Relaxed structures: GeAs2Te4

In GeAs2Te4, one Te atom in 16 (3-fold site) was replaced by Er or Lu. All runs used one cell of 28 atoms, in which the atoms and the lattice relaxed.

GeAs2Te4 (R-3m), relaxed in SCAN+rVV10 (VASP):
{"group": "R-3m", "cell": {"a": 4.07, "c": 39.991}, "sites": [["As", "6c", 0, 0, 0.4222], ["Ge", "3a", 0, 0, 0], ["Te", "6c", 0, 0, 0.1279], ["Te", "6c", 0, 0, 0.2899]]}

GeAs2Te4 (R-3m), relaxed in rev-vdW-DF2 (CP2K):
{"group": "R-3m", "cell": {"a": 4.166, "c": 40.476}, "sites": [["As", "6c", 0, 0, 0.4239], ["Ge", "3a", 0, 0, 0], ["Te", "6c", 0, 0, 0.1297], ["Te", "6c", 0, 0, 0.2892]]}

Lu substituting for Te (3-fold site) in GeAs2Te4 (R-3m), 1 in 16, relaxed in r2SCAN+rVV10 (our DFT code):
{"group": "R3m", "cell": {"a": 8.16, "c": 39.911}, "sites": [["As", "3a", 0, 0, 0.4129], ["As", "3a", 0, 0, 0.574], ["As", "9b", 0.0115, 0.5057, 0.4288], ["As", "9b", 0.0195, 0.5097, 0.5667], ["Ge", "3a", 0, 0, 0.994], ["Ge", "9b", 0.0058, 0.5029, 0.9988], ["Lu", "3a", 0, 0, 0.8502], ["Te", "3a", 0, 0, 0.1363], ["Te", "3a", 0, 0, 0.2949], ["Te", "3a", 0, 0, 0.7185], ["Te", "9b", 0.003, 0.5015, 0.2923], ["Te", "9b", 0.0042, 0.5021, 0.7149], ["Te", "9b", 0.0075, 0.5038, 0.8693], ["Te", "9b", 0.1677, 0.3353, 0.469]]}

Lu substituting for Te (3-fold site) in GeAs2Te4 (R-3m), 1 in 16, relaxed in rVV10 (our DFT code):
{"group": "R3m", "cell": {"a": 8.373, "c": 40.468}, "sites": [["As", "3a", 0, 0, 0.4146], ["As", "3a", 0, 0, 0.5721], ["As", "9b", 0.0106, 0.5053, 0.4294], ["As", "9b", 0.0178, 0.5089, 0.5664], ["Ge", "3a", 0, 0, 0.9936], ["Ge", "9b", 0.0052, 0.5026, 0.9979], ["Lu", "3a", 0, 0, 0.8505], ["Te", "3a", 0, 0, 0.1366], ["Te", "3a", 0, 0, 0.2938], ["Te", "3a", 0, 0, 0.7191], ["Te", "9b", 0.0023, 0.5012, 0.2915], ["Te", "9b", 0.0036, 0.5018, 0.7162], ["Te", "9b", 0.0076, 0.5038, 0.8685], ["Te", "9b", 0.1682, 0.3365, 0.47]]}

Lu substituting for Te (3-fold site) in GeAs2Te4 (R-3m), 1 in 16, relaxed in SCAN+rVV10 (VASP):
{"group": "R3m", "cell": {"a": 8.146, "c": 38.991}, "sites": [["As", "3a", 0, 0, 0.4255], ["As", "3a", 0, 0, 0.5841], ["As", "9b", 0.1709, 0.3418, 0.9057], ["As", "9b", 0.1758, 0.3515, 0.7648], ["Ge", "3a", 0, 0, 0.0044], ["Ge", "9b", 0.1693, 0.3387, 0.3348], ["Lu", "3a", 0, 0, 0.1476], ["Te", "3a", 0, 0, 0.2838], ["Te", "3a", 0, 0, 0.7064], ["Te", "3a", 0, 0, 0.8642], ["Te", "9b", 0.0039, 0.5019, 0.8639], ["Te", "9b", 0.1673, 0.3346, 0.0424], ["Te", "9b", 0.1683, 0.3366, 0.6187], ["Te", "9b", 0.1701, 0.3401, 0.4644]]}

Lu substituting for Te (3-fold site) in GeAs2Te4 (R-3m), 1 in 16, relaxed in rev-vdW-DF2 (CP2K):
{"group": "R3m", "cell": {"a": 8.318, "c": 40.174}, "sites": [["As", "3a", 0, 0, 0.4155], ["As", "3a", 0, 0, 0.5726], ["As", "9b", 0.0107, 0.5054, 0.4291], ["As", "9b", 0.0239, 0.512, 0.5672], ["Ge", "3a", 0, 0, 0.9939], ["Ge", "9b", 0.0077, 0.5039, 0.998], ["Lu", "3a", 0, 0, 0.8507], ["Te", "3a", 0, 0, 0.1362], ["Te", "3a", 0, 0, 0.2928], ["Te", "3a", 0, 0, 0.7182], ["Te", "9b", 0.0024, 0.5012, 0.2911], ["Te", "9b", 0.0041, 0.5021, 0.716], ["Te", "9b", 0.0073, 0.5037, 0.8687], ["Te", "9b", 0.1682, 0.3364, 0.47]]}
